Relaxed structures: InSbTe2

The amount of Bi in InSbTe2 was varied, by putting it in place of one Te atom in cells of 28, 16 and 8 atoms. In each cell the atoms and the lattice relaxed.

InSbTe2 (R-3m), relaxed in vdW-DF2 (VASP):
{"group": "R-3m", "cell": {"a": 4.677, "c": 24.031}, "sites": [["In", "3a", 0, 0, 0], ["Sb", "3b", 0, 0, 0.5], ["Te", "6c", 0, 0, 0.2414]]}

InSbTe2 (R-3m), relaxed in HSE06 (our DFT code):
{"group": "R-3m", "cell": {"a": 4.452, "c": 22.291}, "sites": [["In", "3a", 0, 0, 0], ["Sb", "3b", 0, 0, 0.5], ["Te", "6c", 0, 0, 0.2441]]}

InSbTe2 (R-3m), relaxed in LDA (CP2K):
{"group": "R-3m", "cell": {"a": 4.401, "c": 21.709}, "sites": [["In", "3a", 0, 0, 0], ["Sb", "3b", 0, 0, 0.5], ["Te", "6c", 0, 0, 0.2477]]}

Bi substituting for Te in InSbTe2 (R-3m), 7.14% Bi, relaxed in r2SCAN (our DFT code):
{"group": "R3", "cell": {"a": 11.82, "c": 22.183}, "sites": [["Bi", "3a", 0, 0, 0.7495], ["In", "3a", 0, 0, 0.9992], ["In", "9b", 0.0487, 0.2442, 0.6628], ["In", "9b", 0.1415, 0.7144, 0.9992], ["Sb", "3a", 0, 0, 0.5027], ["Sb", "9b", 0.0514, 0.24, 0.1676], ["Sb", "9b", 0.15, 0.714, 0.4953], ["Te", "3a", 0, 0, 0.2486], ["Te", "9b", 0.0467, 0.2384, 0.4219], ["Te", "9b", 0.0474, 0.2367, 0.9147], ["Te", "9b", 0.141, 0.7133, 0.7556], ["Te", "9b", 0.1483, 0.7207, 0.2496]]}

Bi substituting for Te in InSbTe2 (R-3m), 7.14% Bi, relaxed in PBEsol (our DFT code):
{"group": "R3", "cell": {"a": 11.676, "c": 21.852}, "sites": [["Bi", "3a", 0, 0, 0.2512], ["In", "3a", 0, 0, 0.0001], ["In", "9b", 0.0473, 0.8079, 0.6668], ["In", "9b", 0.1382, 0.4239, 0.0028], ["Sb", "3a", 0, 0, 0.4978], ["Sb", "9b", 0.0474, 0.8157, 0.17], ["Sb", "9b", 0.1445, 0.4273, 0.4992], ["Te", "3a", 0, 0, 0.7514], ["Te", "9b", 0.0475, 0.8088, 0.9122], ["Te", "9b", 0.0515, 0.8124, 0.4175], ["Te", "9b", 0.1424, 0.4291, 0.2457], ["Te", "9b", 0.144, 0.4297, 0.7523]]}

Bi substituting for Te in InSbTe2 (R-3m), 7.14% Bi, relaxed in vdW-DF2 (VASP):
{"group": "R3", "cell": {"a": 12.356, "c": 24.062}, "sites": [["Bi", "3a", 0, 0, 0.2449], ["In", "3a", 0, 0, 0.0041], ["In", "9b", 0.0485, 0.8077, 0.6696], ["In", "9b", 0.1384, 0.4215, 0.0062], ["Sb", "3a", 0, 0, 0.4974], ["Sb", "9b", 0.0493, 0.8172, 0.1717], ["Sb", "9b", 0.1462, 0.4267, 0.4989], ["Te", "3a", 0, 0, 0.7555], ["Te", "9b", 0.046, 0.807, 0.9057], ["Te", "9b", 0.0573, 0.8186, 0.42], ["Te", "9b", 0.1415, 0.4281, 0.2393], ["Te", "9b", 0.144, 0.4305, 0.7547]]}

Bi substituting for Te in InSbTe2 (R-3m), 7.14% Bi, relaxed in HSE06 (our DFT code):
{"group": "R3", "cell": {"a": 11.746, "c": 22.369}, "sites": [["Bi", "3a", 0, 0, 0.7502], ["In", "3a", 0, 0, 0.9985], ["In", "9b", 0.0495, 0.2455, 0.6621], ["In", "9b", 0.1414, 0.7147, 0.9985], ["Sb", "3a", 0, 0, 0.5026], ["Sb", "9b", 0.0524, 0.24, 0.1675], ["Sb", "9b", 0.1509, 0.7148, 0.4952], ["Te", "3a", 0, 0, 0.2474], ["Te", "9b", 0.0465, 0.238, 0.4239], ["Te", "9b", 0.0476, 0.2363, 0.9137], ["Te", "9b", 0.1407, 0.7132, 0.7574], ["Te", "9b", 0.1491, 0.7215, 0.2487]]}

Bi substituting for Te in InSbTe2 (R-3m), 7.14% Bi, relaxed in LDA (CP2K):
{"group": "R3", "cell": {"a": 11.632, "c": 21.692}, "sites": [["Bi", "3a", 0, 0, 0.7494], ["In", "3a", 0, 0, 0.9996], ["In", "9b", 0.0472, 0.2413, 0.664], ["In", "9b", 0.1416, 0.7142, 0.9997], ["Sb", "3a", 0, 0, 0.5018], ["Sb", "9b", 0.0504, 0.2393, 0.1672], ["Sb", "9b", 0.1487, 0.7136, 0.4966], ["Te", "3a", 0, 0, 0.2497], ["Te", "9b", 0.0467, 0.2377, 0.4198], ["Te", "9b", 0.0474, 0.2372, 0.9157], ["Te", "9b", 0.1422, 0.7143, 0.7533], ["Te", "9b", 0.1456, 0.718, 0.2503]]}

Bi substituting for Te in InSbTe2 (R-3m), 12.5% Bi, relaxed in r2SCAN (our DFT code):
{"group": "R3m", "cell": {"a": 8.909, "c": 22.18}, "sites": [["Bi", "3a", 0, 0, 0.7494], ["In", "3a", 0, 0, 0.0001], ["In", "9b", 0.0098, 0.5049, 0.9957], ["Sb", "3a", 0, 0, 0.5032], ["Sb", "9b", 0.0102, 0.5051, 0.4958], ["Te", "3a", 0, 0, 0.2544], ["Te", "9b", 0.1669, 0.3338, 0.0894], ["Te", "9b", 0.1671, 0.3342, 0.5833]]}

Bi substituting for Te in InSbTe2 (R-3m), 12.5% Bi, relaxed in PBEsol (our DFT code):
{"group": "R3m", "cell": {"a": 8.811, "c": 21.765}, "sites": [["Bi", "3a", 0, 0, 0.7477], ["In", "3a", 0, 0, 0.0011], ["In", "9b", 0.0112, 0.5056, 0.997], ["Sb", "3a", 0, 0, 0.5026], ["Sb", "9b", 0.0107, 0.5053, 0.4971], ["Te", "3a", 0, 0, 0.2511], ["Te", "9b", 0.167, 0.3341, 0.0883], ["Te", "9b", 0.1675, 0.335, 0.5834]]}

Bi substituting for Te in InSbTe2 (R-3m), 12.5% Bi, relaxed in vdW-DF2 (VASP):
{"group": "R3m", "cell": {"a": 9.303, "c": 24.311}, "sites": [["Bi", "3a", 0, 0, 0.7566], ["In", "3a", 0, 0, 0.9989], ["In", "9b", 0.0024, 0.5012, 0.9924], ["Sb", "3a", 0, 0, 0.5081], ["Sb", "9b", 0.0018, 0.5009, 0.4939], ["Te", "3a", 0, 0, 0.2569], ["Te", "9b", 0.0018, 0.5009, 0.7613], ["Te", "9b", 0.0034, 0.5017, 0.2456]]}

Bi substituting for Te in InSbTe2 (R-3m), 12.5% Bi, relaxed in HSE06 (our DFT code):
{"group": "R3m", "cell": {"a": 8.872, "c": 22.133}, "sites": [["Bi", "3a", 0, 0, 0.7494], ["In", "3a", 0, 0, 0.0006], ["In", "9b", 0.0111, 0.5055, 0.9955], ["Sb", "3a", 0, 0, 0.5041], ["Sb", "9b", 0.0105, 0.5053, 0.4957], ["Te", "3a", 0, 0, 0.2531], ["Te", "9b", 0.167, 0.334, 0.0905], ["Te", "9b", 0.167, 0.334, 0.5825]]}

Bi substituting for Te in InSbTe2 (R-3m), 12.5% Bi, relaxed in LDA (CP2K):
{"group": "R3m", "cell": {"a": 8.775, "c": 21.641}, "sites": [["Bi", "3a", 0, 0, 0.7482], ["In", "3a", 0, 0, 0.0007], ["In", "9b", 0.0096, 0.5048, 0.997], ["Sb", "3a", 0, 0, 0.5022], ["Sb", "9b", 0.0103, 0.5052, 0.4968], ["Te", "3a", 0, 0, 0.2524], ["Te", "9b", 0.167, 0.334, 0.0872], ["Te", "9b", 0.1674, 0.3349, 0.5845]]}

Bi substituting for Te in InSbTe2 (R-3m), 25% Bi, relaxed in r2SCAN (our DFT code):
8
Lattice="-4.3914 0 0 2.1957 -3.8031 0 2.1957 -1.2677 15.5502" pbc="T T T"
In 2.196 -3.803 0.08
Te 0 -2.535 1.547
Sb -2.196 -1.268 4.114
Bi 2.196 -3.803 5.724
In 0 -2.535 8.013
Te -2.196 -1.268 9.755
Sb 2.196 -3.803 11.754
Te 0 -2.535 13.439

Bi substituting for Te in InSbTe2 (R-3m), 25% Bi, relaxed in PBEsol (our DFT code):
8
Lattice="-4.3827 0 0 2.1914 -3.7956 0 2.1914 -1.2652 14.7428" pbc="T T T"
In 2.191 -3.796 0.104
Te 0 -2.53 1.645
Sb -2.191 -1.265 3.78
Bi 2.191 -3.796 5.428
In 0 -2.53 7.464
Te -2.191 -1.265 9.249
Sb 2.191 -3.796 11.114
Te 0 -2.53 12.816

Bi substituting for Te in InSbTe2 (R-3m), 25% Bi, relaxed in vdW-DF2 (VASP):
8
Lattice="-4.6142 0 0 2.3071 -3.996 0 2.3071 -1.332 16.6023" pbc="T T T"
In 2.307 -3.996 0.176
Te 0 -2.664 1.7
Sb -2.307 -1.332 4.377
Bi 2.307 -3.996 6
In 0 -2.664 8.598
Te -2.307 -1.332 10.492
Sb 2.307 -3.996 12.535
Te 0 -2.664 14.23

Bi substituting for Te in InSbTe2 (R-3m), 25% Bi, relaxed in HSE06 (our DFT code):
8
Lattice="-4.3812 0 0 2.1906 -3.7942 0 2.1906 -1.2647 15.3786" pbc="T T T"
In 2.191 -3.794 0.123
Te 0 -2.529 1.592
Sb -2.191 -1.265 4.024
Bi 2.191 -3.794 5.624
In 0 -2.529 7.901
Te -2.191 -1.265 9.656
Sb 2.191 -3.794 11.622
Te 0 -2.529 13.281

Bi substituting for Te in InSbTe2 (R-3m), 25% Bi, relaxed in LDA (CP2K):
8
Lattice="-4.3592 0 0 2.1796 -3.7752 0 2.1796 -1.2584 14.6985" pbc="T T T"
In 2.18 -3.775 0.105
Te 0 -2.517 1.621
Sb -2.18 -1.258 3.8
Bi 2.18 -3.775 5.426
In 0 -2.517 7.443
Te -2.18 -1.258 9.186
Sb 2.18 -3.775 11.078
Te 0 -2.517 12.786
